Relaxed structures: MgNiSi3

In MgNiSi3, one Ni atom in 10 was replaced by Fe or Cu. All runs used one cell of 50 atoms, in which the atoms and the lattice relaxed.

Fe substituting for Ni in MgNiSi3 (C2/m), 1 in 10, relaxed in PBEsol:
50
Lattice="7.4798 0 -3.8062 -3.7459 0 -7.6241 1.8729 10.6432 3.8121" pbc="T T T"
Si 3.734 1.162 -9.514
Si -1.87 1.161 -7.624
Si 1.866 1.184 -7.621
Si 5.602 1.161 -7.618
Mg -0.011 3.475 -7.627
Mg 3.742 3.475 -7.614
Si -0.007 6.009 -5.761
Si -0.003 1.162 -5.727
Si 3.732 1.185 -5.707
Ni -1.874 2.408 -5.718
Ni 1.855 2.419 -5.715
Ni 5.611 2.408 -5.718
Si -1.874 4.635 -5.718
Si 1.862 4.638 -5.704
Si 5.62 4.63 -5.711
Si 3.738 6 -5.72
Ni 0.003 8.232 -5.739
Ni 3.726 8.226 -5.715
Si 5.617 9.448 -5.705
Si 1.864 9.478 -5.691
Si 1.885 1.185 -3.809
Si 5.592 1.185 -3.808
Mg -0.008 3.466 -3.812
Mg 3.739 3.49 -3.809
Mg -1.839 7.174 -3.792
Mg 1.851 7.166 -3.792
Mg 5.627 7.166 -3.825
Si -0.002 9.44 -3.803
Si 3.739 9.468 -3.809
Si -0.001 1.168 -1.905
Si 3.745 1.185 -1.91
Ni 1.866 2.408 -1.899
Ni 5.622 2.419 -1.902
Si 1.857 4.63 -1.906
Si 5.615 4.638 -1.913
Si 3.739 6 -1.897
Si 7.484 6.009 -1.856
Si -0.001 6.05 -1.905
Ni 3.751 8.226 -1.902
Ni 7.474 8.232 -1.878
Fe -0.001 8.258 -1.905
Si 1.86 9.448 -1.913
Si 5.614 9.478 -1.927
Mg 0.006 3.466 0.001
Mg 1.837 7.174 -0.019
Mg 5.612 7.198 0.003
Si 0 9.44 -0.008
Si 3.724 9.476 -0.011
Si 7.499 9.476 0.018
Si 1.872 9.464 1.907

Fe substituting for Ni in MgNiSi3 (C2/m), 1 in 10, relaxed in r2SCAN:
50
Lattice="7.5188 0 -3.8411 -3.7648 0 -7.6927 1.8824 10.5845 3.8463" pbc="T T T"
Si 3.755 1.165 -9.597
Si -1.879 1.165 -7.691
Si 1.876 1.185 -7.69
Si 5.631 1.165 -7.688
Mg -0.012 3.459 -7.698
Mg 3.764 3.459 -7.681
Si -0.003 1.165 -5.782
Si 3.754 1.183 -5.753
Ni -1.883 2.389 -5.769
Ni 1.868 2.395 -5.768
Ni 5.643 2.383 -5.768
Si -1.883 4.615 -5.769
Si 1.873 4.614 -5.756
Si 5.65 4.605 -5.761
Si -0.004 5.975 -5.811
Si 3.759 5.964 -5.77
Ni 0.007 8.197 -5.788
Ni 3.753 8.19 -5.769
Si 5.65 9.393 -5.758
Si 1.878 9.418 -5.74
Mg 5.655 7.124 -3.864
Si 1.9 1.184 -3.845
Si 5.616 1.184 -3.841
Mg -0.007 3.445 -3.847
Mg 3.758 3.474 -3.843
Mg -1.847 7.132 -3.824
Mg 1.862 7.124 -3.822
Si 0.001 9.384 -3.837
Si 3.758 9.408 -3.843
Si -0.001 1.164 -1.923
Si 3.763 1.183 -1.933
Ni 1.873 2.383 -1.919
Ni 5.649 2.395 -1.919
Si 1.867 4.605 -1.926
Si 5.644 4.614 -1.931
Si -0.001 6.018 -1.923
Si 3.758 5.964 -1.916
Si 7.521 5.975 -1.875
Fe -0.001 8.22 -1.923
Ni 3.764 8.19 -1.917
Ni 7.51 8.197 -1.899
Si 1.867 9.393 -1.929
Si 5.638 9.418 -1.946
Mg 0.005 3.445 0.001
Mg 1.845 7.132 -0.021
Mg 5.641 7.159 0.003
Si -0.003 9.384 -0.008
Si 3.742 9.415 -0.009
Si 7.539 9.415 0.016
Si 1.881 9.402 1.924

Fe substituting for Ni in MgNiSi3 (C2/m), 1 in 10, relaxed in HSE06:
50
Lattice="7.4858 0 -3.8255 -3.7466 0 -7.6582 1.8733 10.6104 3.8291" pbc="T T T"
Si 3.743 1.151 -9.557
Si -1.872 1.159 -7.655
Si 1.869 1.182 -7.656
Si 5.61 1.159 -7.657
Mg -0.012 3.457 -7.665
Mg 3.75 3.457 -7.647
Si -0.005 1.151 -5.755
Si -0.005 5.991 -5.795
Si 3.741 5.975 -5.756
Ni 0.01 8.221 -5.761
Si 3.736 1.183 -5.727
Ni -1.874 2.396 -5.743
Ni 1.852 2.4 -5.741
Ni 5.62 2.386 -5.747
Si -1.874 4.631 -5.743
Si 1.86 4.625 -5.725
Si 5.629 4.619 -5.735
Ni 3.731 8.209 -5.746
Si 5.626 9.412 -5.731
Si 1.869 9.455 -5.708
Mg 5.629 7.145 -3.85
Si 1.89 1.18 -3.826
Si 5.595 1.18 -3.828
Mg -0.008 3.443 -3.827
Mg 3.742 3.476 -3.827
Mg 1.856 7.145 -3.804
Mg -1.832 7.158 -3.805
Si 0.004 9.413 -3.816
Si 3.742 9.438 -3.827
Si -0.001 1.156 -1.914
Si 3.748 1.183 -1.927
Ni 1.865 2.386 -1.907
Ni 5.632 2.4 -1.913
Si 1.856 4.619 -1.919
Si 5.624 4.625 -1.929
Si 3.743 5.975 -1.898
Si 7.489 5.991 -1.859
Si -0.001 6.051 -1.914
Fe -0.001 8.241 -1.914
Ni 3.754 8.209 -1.908
Ni 7.475 8.221 -1.893
Si 1.858 9.412 -1.923
Si 5.615 9.455 -1.946
Mg 0.007 3.443 -0.001
Mg 1.831 7.158 -0.024
Mg 5.615 7.196 0.002
Si -0.005 9.413 -0.012
Si 3.722 9.446 -0.013
Si 7.509 9.446 0.017
Si 1.873 9.431 1.915

Cu substituting for Ni in MgNiSi3 (C2/m), 1 in 10, relaxed in PBEsol:
50
Lattice="7.5017 0 -3.8175 -3.7396 0 -7.6128 1.8698 10.6587 3.8064" pbc="T T T"
Si 3.76 1.204 -9.534
Mg 5.602 7.169 -7.655
Si -1.866 1.205 -7.613
Si 1.883 1.184 -7.619
Mg 0.02 3.495 -7.613
Mg 3.746 3.495 -7.626
Si 0.006 1.204 -5.705
Si 3.752 1.169 -5.719
Ni -1.868 2.436 -5.711
Ni 1.889 2.423 -5.718
Ni 5.624 2.408 -5.71
Si 1.884 4.645 -5.698
Si 5.605 4.622 -5.706
Si -1.868 4.653 -5.711
Si 0.013 6.021 -5.693
Si 3.761 6.023 -5.74
Ni 0.01 8.243 -5.687
Ni 3.781 8.245 -5.724
Si 1.894 9.474 -5.728
Si 5.624 9.516 -5.711
Si -1.869 1.205 -3.808
Si 1.875 1.173 -3.817
Si 5.631 1.173 -3.81
Mg 0.003 3.486 -3.805
Mg 3.753 3.462 -3.813
Mg 1.921 7.153 -3.838
Mg 5.585 7.153 -3.788
Si 0.02 9.513 -3.818
Si 3.753 9.481 -3.813
Si 7.486 9.513 -3.809
Si 0.002 1.179 -1.904
Si 3.754 1.169 -1.907
Ni 1.882 2.408 -1.916
Ni 5.618 2.423 -1.908
Si 1.901 4.622 -1.92
Si 5.622 4.645 -1.928
Si 0.002 5.933 -1.904
Si 3.745 6.023 -1.886
Si 7.493 6.021 -1.934
Cu 0.002 8.174 -1.904
Ni 3.725 8.245 -1.902
Ni 7.496 8.243 -1.939
Si 1.882 9.516 -1.915
Si 5.612 9.474 -1.898
Mg 0.002 3.486 -0.004
Mg 1.904 7.169 0.029
Mg 5.623 7.162 -0.007
Si 3.768 9.473 0.011
Si 7.478 9.473 -0.024
Si 1.872 9.484 1.902

Cu substituting for Ni in MgNiSi3 (C2/m), 1 in 10, relaxed in r2SCAN:
50
Lattice="7.5545 0 -3.8599 -3.7575 0 -7.6808 1.8788 10.5826 3.8404" pbc="T T T"
Si 3.795 1.2 -9.626
Si -1.87 1.203 -7.683
Si 1.902 1.184 -7.692
Mg 0.027 3.473 -7.684
Mg 3.778 3.473 -7.701
Mg 5.636 7.115 -7.732
Si 0.01 1.2 -5.759
Si 3.781 1.169 -5.781
Ni -1.875 2.405 -5.763
Ni 1.904 2.393 -5.773
Ni 5.666 2.381 -5.771
Si -1.875 4.62 -5.763
Si 1.901 4.614 -5.757
Si 5.649 4.592 -5.766
Si 3.792 5.976 -5.79
Ni 3.806 8.196 -5.779
Si 1.91 9.401 -5.794
Si 5.661 9.439 -5.768
Si 0.017 5.976 -5.742
Ni 0.014 8.196 -5.745
Si 1.886 1.175 -3.853
Si 5.676 1.175 -3.852
Mg 3.781 3.439 -3.852
Mg 1.939 7.104 -3.882
Si 0.019 9.435 -3.858
Si 3.781 9.406 -3.852
Si -1.88 1.203 -3.842
Mg 0.007 3.464 -3.842
Mg 5.624 7.104 -3.822
Si 7.544 9.435 -3.846
Si 7.545 5.976 -1.962
Ni 7.549 8.196 -1.959
Si 0.004 1.179 -1.922
Si 3.781 1.169 -1.924
Ni 1.896 2.381 -1.933
Ni 5.659 2.393 -1.932
Si 1.913 4.592 -1.939
Si 5.662 4.614 -1.947
Si 0.004 5.89 -1.922
Si 3.77 5.976 -1.914
Cu 0.004 8.135 -1.922
Ni 3.756 8.196 -1.925
Si 1.902 9.439 -1.937
Si 5.653 9.401 -1.91
Mg 0.001 3.464 -0.003
Mg 1.926 7.115 0.028
Mg 5.66 7.096 -0.012
Si 3.801 9.399 0.005
Si 7.519 9.399 -0.028
Si 1.883 9.411 1.918

Cu substituting for Ni in MgNiSi3 (C2/m), 1 in 10, relaxed in HSE06:
50
Lattice="7.5287 0 -3.8481 -3.7401 0 -7.6482 1.87 10.6171 3.8241" pbc="T T T"
Si 3.785 1.201 -9.586
Si -1.856 1.203 -7.652
Si 1.899 1.18 -7.663
Si 5.655 1.203 -7.673
Mg 0.032 3.477 -7.652
Mg 3.766 3.477 -7.673
Mg 5.615 7.142 -7.709
Si 3.77 1.162 -5.762
Ni 1.903 2.401 -5.751
Si 3.783 5.996 -5.769
Ni 3.803 8.225 -5.758
Si 1.91 9.438 -5.774
Si 5.645 9.485 -5.755
Si 0.014 1.201 -5.739
Ni -1.865 2.414 -5.739
Ni 5.647 2.384 -5.748
Si -1.865 4.638 -5.739
Si 1.898 4.631 -5.737
Si 5.627 4.601 -5.749
Si 0.022 5.995 -5.718
Ni 0.018 8.226 -5.717
Mg 1.937 7.139 -3.87
Si 1.884 1.171 -3.839
Si 5.654 1.171 -3.838
Mg 3.769 3.439 -3.838
Mg 0.011 3.465 -3.827
Mg 5.601 7.139 -3.807
Si 3.769 9.445 -3.838
Si 0.015 9.48 -3.841
Si 7.524 9.48 -3.836
Si 7.516 5.995 -1.959
Ni 7.52 8.226 -1.96
Si 0.005 1.175 -1.914
Si 3.768 1.162 -1.915
Ni 1.891 2.384 -1.929
Ni 5.635 2.401 -1.926
Si 1.912 4.601 -1.928
Si 5.64 4.631 -1.94
Si 0.005 5.891 -1.914
Si 3.755 5.996 -1.908
Cu 0.005 8.145 -1.914
Ni 3.735 8.225 -1.919
Si 5.628 9.438 -1.903
Si 1.893 9.485 -1.922
Mg -0.001 3.465 -0.002
Mg 1.923 7.142 0.033
Mg 5.639 7.128 -0.014
Si 3.786 9.437 0.006
Si 7.493 9.437 -0.035
Si 1.875 9.45 1.91
